Relaxed structures: Zn3S2Se

In Zn3S2Se, a fraction x of the Se atoms was replaced by Te. Every composition used one cell of 12 atoms with 2 of these sites, and the atoms and the lattice relaxed.

Zn6S4TeSe (R3), relaxed in PBEsol (GPAW):
{"group": "R3", "cell": {"a": 6.745, "c": 19.196}, "sites": [["S", "3a", 0, 0, 0.6218], ["S", "9b", 0.0064, 0.6689, 0.4587], ["Se", "3a", 0, 0, 0.9607], ["Te", "3a", 0, 0, 0.2904], ["Zn", "3a", 0, 0, 0.1565], ["Zn", "3a", 0, 0, 0.4976], ["Zn", "3a", 0, 0, 0.8336], ["Zn", "9b", 0.0123, 0.6952, 0.6711]]}
